Relaxed structures: Ir3CuZn4

Films of Ir3CuZn4 with (100) faces were cut to different thicknesses. Each has the bulk's composition, and bare surfaces. Indices refer to the conventional cell of the ordered crystal (I4/mmm). On the cubic axes of the simpler crystal in which Cu and Ir aren't told apart, (100) is of the type {110}. The in-plane lattice was held at the bulk's, and all atoms relaxed.

The (100) surface of Ir3CuZn4 (I4/mmm), 4.2 Å film, relaxed in r2SCAN:
16
Lattice="11.9113 0 0 0 4.228 0 0 0 15.1042" pbc="T T F"
Zn 1.551 0 6.177
Zn 10.36 0 6.177
Zn 4.554 0 6.263
Zn 7.357 0 6.263
Cu 0 2.114 6.62
Ir 3.026 2.114 6.778
Ir 8.885 2.114 6.778
Ir 5.956 2.114 6.875
Ir 0 0 8.23
Ir 2.929 0 8.326
Ir 8.982 0 8.326
Cu 5.956 0 8.484
Zn 1.402 2.114 8.841
Zn 10.51 2.114 8.841
Zn 4.404 2.114 8.927
Zn 7.507 2.114 8.927

The (100) surface of Ir3CuZn4 (I4/mmm), 4.2 Å film, relaxed in PBEsol:
16
Lattice="11.8924 0 0 0 4.2084 0 0 0 15.1042" pbc="T T F"
Zn 1.526 0 6.171
Zn 10.366 0 6.171
Zn 4.551 0 6.252
Zn 7.341 0 6.252
Cu 0 2.104 6.637
Ir 3.038 2.104 6.801
Ir 8.854 2.104 6.801
Ir 5.946 2.104 6.855
Ir 0 0 8.249
Ir 2.908 0 8.303
Ir 8.984 0 8.303
Cu 5.946 0 8.467
Zn 1.395 2.104 8.853
Zn 4.42 2.104 8.933
Zn 7.472 2.104 8.933
Zn 10.497 2.104 8.853

The (100) surface of Ir3CuZn4 (I4/mmm), 6.3 Å film, relaxed in r2SCAN:
24
Lattice="11.9113 0 0 0 4.228 0 0 0 17.2084" pbc="T T F"
Zn 4.489 0 6.327
Zn 7.422 0 6.327
Zn 1.55 0 6.444
Zn 10.362 0 6.444
Ir 5.956 2.114 6.497
Cu 0 2.114 6.639
Ir 3.049 2.114 6.612
Ir 8.862 2.114 6.612
Ir 0 0 8.604
Ir 3.029 0 8.604
Cu 5.956 0 8.604
Ir 8.882 0 8.604
Zn 1.501 2.114 8.604
Zn 4.584 2.114 8.604
Zn 7.327 2.114 8.604
Zn 10.41 2.114 8.604
Cu 0 2.114 10.569
Ir 3.049 2.114 10.597
Ir 8.862 2.114 10.597
Ir 5.956 2.114 10.712
Zn 1.55 0 10.765
Zn 10.362 0 10.765
Zn 4.489 0 10.882
Zn 7.422 0 10.882

The (100) surface of Ir3CuZn4 (I4/mmm), 6.3 Å film, relaxed in PBEsol:
24
Lattice="11.8924 0 0 0 4.2084 0 0 0 17.2084" pbc="T T F"
Zn 4.484 0 6.328
Zn 7.408 0 6.328
Zn 1.54 0 6.442
Zn 10.352 0 6.442
Ir 5.946 2.104 6.503
Cu 0 2.104 6.647
Ir 3.05 2.104 6.63
Ir 8.843 2.104 6.63
Ir 0 0 8.604
Ir 3.02 0 8.604
Cu 5.946 0 8.604
Ir 8.873 0 8.604
Zn 1.49 2.104 8.604
Zn 4.584 2.104 8.604
Zn 7.309 2.104 8.604
Zn 10.402 2.104 8.604
Cu 0 2.104 10.562
Ir 3.05 2.104 10.579
Ir 8.843 2.104 10.579
Ir 5.946 2.104 10.705
Zn 1.54 0 10.766
Zn 10.352 0 10.766
Zn 4.484 0 10.88
Zn 7.408 0 10.88

The (100) surface of Ir3CuZn4 (I4/mmm), 8.4 Å film, relaxed in r2SCAN:
32
Lattice="11.9113 0 0 0 4.228 0 0 0 19.3126" pbc="T T F"
Zn 4.558 0 6.221
Zn 7.353 0 6.221
Zn 1.722 0 6.265
Zn 10.189 0 6.265
Cu 0 2.114 6.6
Ir 3.183 2.114 6.713
Ir 5.956 2.114 6.66
Ir 8.728 2.114 6.713
Ir 0 0 8.184
Ir 3.047 0 8.532
Cu 5.956 0 8.496
Ir 8.865 0 8.532
Zn 1.472 2.114 8.654
Zn 10.44 2.114 8.654
Zn 4.591 2.114 8.857
Zn 7.321 2.114 8.857
Zn 1.365 0 10.456
Zn 10.546 0 10.456
Zn 4.484 0 10.659
Zn 7.427 0 10.659
Cu 0 2.114 10.817
Ir 2.909 2.114 10.781
Ir 9.002 2.114 10.781
Ir 5.956 2.114 11.129
Ir 2.772 0 12.599
Ir 9.139 0 12.599
Ir 0 0 12.653
Cu 5.956 0 12.713
Zn 4.233 2.114 13.048
Zn 7.678 2.114 13.048
Zn 1.397 2.114 13.092
Zn 10.514 2.114 13.092

The (100) surface of Ir3CuZn4 (I4/mmm), 8.4 Å film, relaxed in PBEsol:
32
Lattice="11.8924 0 0 0 4.2084 0 0 0 19.3126" pbc="T T F"
Zn 4.553 0 6.211
Zn 7.339 0 6.211
Zn 1.721 0 6.26
Zn 10.171 0 6.26
Cu 0 2.104 6.609
Ir 3.191 2.104 6.747
Ir 5.946 2.104 6.679
Ir 8.702 2.104 6.747
Ir 0 0 8.172
Ir 3.041 0 8.528
Cu 5.946 0 8.476
Ir 8.852 0 8.528
Zn 1.46 2.104 8.666
Zn 10.432 2.104 8.666
Zn 4.594 2.104 8.877
Zn 7.298 2.104 8.877
Zn 1.352 0 10.435
Zn 10.54 0 10.435
Zn 4.486 0 10.647
Zn 7.406 0 10.647
Cu 0 2.104 10.836
Ir 2.906 2.104 10.785
Ir 8.987 2.104 10.785
Ir 5.946 2.104 11.141
Ir 0 0 12.634
Ir 2.755 0 12.566
Ir 9.137 0 12.566
Cu 5.946 0 12.703
Zn 1.393 2.104 13.102
Zn 4.225 2.104 13.052
Zn 7.668 2.104 13.052
Zn 10.499 2.104 13.102

The (100) surface of Ir3CuZn4 (I4/mmm), 10.5 Å film, relaxed in r2SCAN:
40
Lattice="11.9113 0 0 0 4.228 0 0 0 21.4168" pbc="T T F"
Zn 4.485 0 6.348
Zn 7.426 0 6.348
Zn 1.538 0 6.368
Zn 10.374 0 6.368
Cu 0 2.114 6.624
Ir 3.012 2.114 6.592
Ir 5.956 2.114 6.594
Ir 8.9 2.114 6.592
Ir 0 0 8.518
Ir 2.97 0 8.582
Cu 5.956 0 8.568
Ir 8.941 0 8.582
Zn 1.479 2.114 8.634
Zn 4.49 2.114 8.634
Zn 7.422 2.114 8.634
Zn 10.432 2.114 8.634
Zn 1.462 0 10.708
Zn 4.466 0 10.708
Zn 7.445 0 10.708
Zn 10.45 0 10.708
Cu 0 2.114 10.708
Ir 2.976 2.114 10.708
Ir 5.956 2.114 10.708
Ir 8.936 2.114 10.708
Ir 2.97 0 12.835
Cu 5.956 0 12.849
Ir 8.941 0 12.835
Zn 1.479 2.114 12.783
Zn 4.49 2.114 12.783
Zn 7.422 2.114 12.783
Zn 10.432 2.114 12.783
Ir 0 0 12.899
Cu 0 2.114 14.793
Ir 3.012 2.114 14.824
Ir 5.956 2.114 14.822
Ir 8.9 2.114 14.824
Zn 1.538 0 15.049
Zn 10.374 0 15.049
Zn 4.485 0 15.069
Zn 7.426 0 15.069

The (100) surface of Ir3CuZn4 (I4/mmm), 10.5 Å film, relaxed in PBEsol:
40
Lattice="11.8924 0 0 0 4.2084 0 0 0 21.4168" pbc="T T F"
Zn 4.48 0 6.348
Zn 7.412 0 6.348
Zn 1.53 0 6.373
Zn 10.363 0 6.373
Cu 0 2.104 6.648
Ir 3.014 2.104 6.628
Ir 5.946 2.104 6.609
Ir 8.879 2.104 6.628
Ir 0 0 8.527
Ir 2.96 0 8.588
Cu 5.946 0 8.565
Ir 8.932 0 8.588
Zn 1.47 2.104 8.649
Zn 4.492 2.104 8.647
Zn 7.401 2.104 8.647
Zn 10.422 2.104 8.649
Zn 1.454 0 10.708
Zn 4.466 0 10.708
Zn 7.426 0 10.708
Zn 10.438 0 10.708
Cu 0 2.104 10.708
Ir 2.977 2.104 10.708
Ir 5.946 2.104 10.708
Ir 8.915 2.104 10.708
Ir 2.96 0 12.829
Ir 8.932 0 12.829
Zn 1.47 2.104 12.768
Zn 4.492 2.104 12.77
Zn 7.401 2.104 12.77
Zn 10.422 2.104 12.768
Ir 0 0 12.89
Cu 5.946 0 12.851
Cu 0 2.104 14.768
Ir 3.014 2.104 14.789
Ir 5.946 2.104 14.808
Ir 8.879 2.104 14.789
Zn 1.53 0 15.044
Zn 10.363 0 15.044
Zn 4.48 0 15.069
Zn 7.412 0 15.069
